Relaxed structures from a DFT study of B on Hf's site in HfSiO4 (I41/amd)

They can include metastable forms and reference structures, such as a clean host or a free molecule. Learned potentials proposed many of the starting structures, and made any amorphous part.

A periodic cell (BHf15O64Si16, charge -1), relaxed in DD-RSH-CAM:
96
Lattice="6.5812 -6.5812 5.9708 6.5812 6.5812 5.9708 -6.5812 -6.5812 5.9708" pbc="T T T"
O -1.233 -1.576 2.662
O 1.183 -1.585 2.677
Si -0.036 -1.604 3.74
Hf 3.329 1.638 3.737
O 3.232 -2.852 4.13
O 3.271 -0.447 4.126
O -0.081 -2.82 4.799
O -0.081 -0.388 4.79
Hf -0.005 -4.935 5.236
Si 3.222 -1.646 5.23
O -4.506 -4.911 5.633
O -2.092 -4.935 5.648
O 2.107 -4.944 5.648
O 2.072 1.631 5.643
O 4.476 1.647 5.635
O 4.531 -4.905 5.655
O 1.937 -1.619 6.201
O 4.353 -1.68 6.324
Si -3.293 -4.942 6.719
Si 3.31 -4.933 6.724
Hf -0.032 -1.647 6.724
Si 3.283 1.638 6.713
Hf 6.59 4.928 6.742
O 6.833 -3.597 7.018
O 6.592 -6.03 7.098
O -0.016 -3.744 7.107
O 6.608 0.576 7.098
O -0.002 -6.153 7.174
O 6.568 2.972 7.241
O -3.291 -6.15 7.784
O 3.314 -6.142 7.797
O -3.31 -3.738 7.797
O 3.279 -3.739 7.797
O 3.268 0.454 7.808
O 3.292 2.853 7.777
Hf -3.297 -8.233 8.225
Hf 3.282 -8.227 8.196
Si 0.004 -4.923 8.222
Si 6.648 -4.822 8.168
Hf 3.413 -1.65 8.157
Si 6.58 1.68 8.214
O 1.204 -8.285 8.608
O -1.201 -1.685 8.64
O 1.214 -1.68 8.603
O -1.206 -8.335 8.673
O 5.273 -1.644 8.848
O 7.919 -1.645 8.836
O 1.235 -4.871 9.249
O 5.408 -4.786 9.192
O -1.225 -4.882 9.255
O 7.817 -4.875 9.259
O 5.377 1.653 9.308
O 7.777 1.682 9.319
Si 0.021 -8.162 9.699
Hf 3.264 -4.895 9.695
Si 0.03 -1.73 9.687
Si 6.593 -1.616 9.702
Hf 3.313 1.605 9.691
Hf 9.836 1.659 9.701
O 3.286 -9.459 10.097
O 3.194 -7.039 10.152
O 3.253 -2.869 10.164
O 9.938 -2.855 10.161
O 3.238 -0.413 10.174
O 9.953 -0.417 10.157
O 0.034 -6.876 10.562
O 0.182 -9.406 10.847
O 0.015 -2.876 10.816
O 6.602 -2.824 10.822
O 0.011 -0.49 10.752
O 6.595 -0.42 10.825
Hf -0.019 -11.681 11.108
Si 3.233 -8.276 11.173
Hf 6.582 -4.892 11.177
Si 3.285 -1.646 11.204
Si 9.9 -1.635 11.212
Hf 0.004 -5.013 11.272
O 4.505 -4.954 11.597
O 2.105 -4.924 11.603
B 0.784 -9.278 12.093
O 1.918 -8.531 12.202
O 4.353 -8.215 12.306
O 2.086 -1.637 12.3
O 4.49 -1.648 12.291
O 8.688 -1.633 12.274
O 11.095 -1.622 12.292
Si 3.297 -4.957 12.68
Hf 6.581 -1.646 12.671
O 6.545 -6.147 13.104
O 6.582 -3.742 13.098
O 3.263 -6.163 13.758
O 3.299 -3.753 13.761
Si 6.573 -4.944 14.16
Hf 3.256 -8.242 14.276
O 7.769 -4.956 15.248
O 5.378 -4.928 15.257

A periodic cell (BHf15O64Si16, net moment 1 μB), relaxed in DD-RSH-CAM:
96
Lattice="6.5812 -6.5812 5.9708 6.5812 6.5812 5.9708 -6.5812 -6.5812 5.9708" pbc="T T T"
O -1.223 -1.61 2.647
O 1.176 -1.621 2.662
Si -0.034 -1.614 3.738
Hf 3.31 1.63 3.732
O 3.245 -2.854 4.133
O 3.268 -0.448 4.122
O -0.081 -2.836 4.789
O -0.08 -0.393 4.782
Si 3.226 -1.645 5.231
Hf -0.004 -4.94 5.266
O -4.507 -4.914 5.633
O -2.091 -4.94 5.644
O 2.106 -4.946 5.646
O 2.093 1.634 5.628
O 4.53 -4.905 5.656
O 4.522 1.603 5.672
O 1.939 -1.627 6.2
O 4.358 -1.659 6.328
Si -3.291 -4.945 6.718
Si 3.308 -4.935 6.724
Hf -0.033 -1.635 6.713
Si 3.29 1.634 6.715
Hf 6.589 4.946 6.737
O 6.833 -3.604 7.017
O 6.59 -6.037 7.102
O -0.015 -3.735 7.104
O -0.002 -6.139 7.176
O 6.632 0.445 7.204
O 6.572 2.893 7.16
O -3.289 -6.149 7.788
O 3.314 -6.141 7.801
O -3.307 -3.746 7.802
O 3.277 -3.743 7.8
O 3.268 0.453 7.812
O 3.291 2.851 7.774
Hf -3.291 -8.238 8.225
Hf 3.277 -8.232 8.195
Si 0.005 -4.907 8.211
Si 6.647 -4.824 8.169
Hf 3.403 -1.652 8.159
Si 6.578 1.757 8.271
O 1.203 -8.265 8.613
O -1.199 -1.662 8.631
O 1.216 -1.657 8.594
O -1.204 -8.319 8.677
O 5.274 -1.622 8.844
O 7.919 -1.64 8.839
O 5.406 -4.788 9.195
O -1.211 -4.862 9.268
O 1.221 -4.853 9.266
O 7.814 -4.878 9.263
O 5.36 1.651 9.285
O 7.788 1.696 9.305
Si 0.021 -8.146 9.707
Hf 3.286 -4.908 9.687
Si 0.032 -1.695 9.671
Si 6.592 -1.614 9.707
Hf 3.281 1.603 9.694
Hf 9.863 1.656 9.708
O 3.282 -9.46 10.095
O 3.198 -7.041 10.15
O 3.244 -2.886 10.174
O 9.95 -2.867 10.167
O 3.233 -0.42 10.174
O 9.957 -0.421 10.159
O 0.027 -6.862 10.587
O 0.182 -9.394 10.849
O 0.016 -2.853 10.79
O 6.595 -2.823 10.822
O 0.013 -0.479 10.76
O 6.597 -0.413 10.828
Hf -0.019 -11.663 11.112
Hf -0.002 -4.942 11.142
Si 3.235 -8.278 11.174
Hf 6.581 -4.891 11.18
Si 3.282 -1.653 11.205
Si 9.902 -1.641 11.213
O 4.477 -4.955 11.584
O 2.046 -4.976 11.655
B 0.787 -9.279 12.095
O 1.919 -8.526 12.207
O 4.357 -8.217 12.305
O 2.079 -1.646 12.299
O 4.487 -1.648 12.293
O 8.689 -1.637 12.276
O 11.101 -1.631 12.29
Si 3.284 -4.965 12.684
Hf 6.582 -1.645 12.677
O 6.546 -6.135 13.089
O 6.581 -3.736 13.093
O 3.251 -6.168 13.766
O 3.299 -3.758 13.76
Si 6.572 -4.938 14.155
Hf 3.261 -8.25 14.278
O 7.764 -4.954 15.247
O 5.379 -4.929 15.254

A periodic cell (BHf15O64Si16, charge +3), relaxed in r2SCAN:
96
Lattice="6.5812 -6.5812 5.9708 6.5812 6.5812 5.9708 -6.5812 -6.5812 5.9708" pbc="T T T"
O 1.182 -1.66 2.631
O -1.231 -1.63 2.662
Si -0.014 -1.605 3.739
Hf 3.277 1.669 3.733
O 3.326 -2.843 4.117
O 3.265 -0.39 4.078
O 0.011 -2.871 4.768
O 0.006 -0.411 4.823
Si 3.271 -1.593 5.129
Hf 0.021 -4.958 5.3
O -4.5 -4.906 5.634
O -2.057 -4.919 5.647
O 2.107 -4.931 5.645
O 2.099 1.665 5.641
O 4.55 -4.889 5.662
O 4.555 1.63 5.659
O 4.562 -1.487 6.229
O 5.891 -0.911 6.175
O 2.17 -1.652 6.299
Si -3.279 -4.917 6.717
Si 3.321 -4.911 6.736
Hf 0.038 -1.619 6.687
Si 3.312 1.661 6.729
Hf 6.565 5.08 6.727
O -0.008 -6.134 7.114
O 6.569 -6.02 7.126
O 0.033 -3.689 7.126
O 6.548 2.817 7.064
O 6.865 -3.563 7.188
B 7.637 -2.419 7.283
O -3.295 -6.13 7.79
O 3.315 -6.126 7.837
O -3.314 -3.692 7.816
O 3.313 -3.685 7.801
O 3.313 0.445 7.809
O 3.302 2.885 7.804
Hf -3.297 -8.215 8.157
Hf 3.256 -8.212 8.247
Si 0.004 -4.916 8.185
Si 6.619 -4.858 8.248
Hf 3.315 -1.621 8.271
O 7.759 -1.774 8.535
Si 6.582 2.142 8.472
O -1.246 -8.201 8.573
O -1.155 -1.595 8.619
O 1.233 -1.592 8.589
O 1.183 -8.112 8.668
O 5.238 -1.609 8.771
O 1.193 -4.952 9.301
O -1.216 -4.874 9.263
O 7.81 -4.912 9.329
O 5.373 -4.836 9.276
O 5.344 1.671 9.299
O 7.841 1.689 9.28
Si -0.065 -8.337 9.667
Hf 3.302 -4.937 9.71
Si 0.061 -1.563 9.692
Si 6.514 -1.638 9.691
Hf 3.241 1.637 9.706
Hf 9.933 1.666 9.722
O 3.253 -9.453 10.128
O 9.912 -2.833 10.141
O 3.214 -0.418 10.141
O 9.87 -0.419 10.134
O 3.185 -7.024 10.213
O 3.175 -2.885 10.153
O -0.028 -9.572 10.619
O 6.686 -0.403 10.737
O -0.334 -7.026 10.817
O 0.016 -2.778 10.769
O 6.618 -2.837 10.791
O 0.026 -0.386 10.8
Hf 0.023 -11.476 11.137
Hf -0.025 -4.742 11.065
Si 3.233 -8.282 11.241
Hf 6.581 -4.898 11.217
Si 3.256 -1.647 11.2
Si 9.873 -1.625 11.238
O 4.445 -4.938 11.594
O 1.945 -5.024 11.688
O 4.503 -1.633 12.24
O 1.962 -8.445 12.35
O 4.456 -8.238 12.314
O 2.048 -1.629 12.295
O 8.664 -1.631 12.323
O 11.107 -1.606 12.291
Si 3.235 -4.963 12.694
Hf 6.577 -1.637 12.668
O 6.578 -6.143 13.063
O 6.579 -3.702 13.11
O 3.253 -6.188 13.772
O 3.273 -3.734 13.762
Si 6.578 -4.944 14.158
Hf 3.448 -8.19 14.276
O 5.358 -5.012 15.226
O 7.796 -4.987 15.229
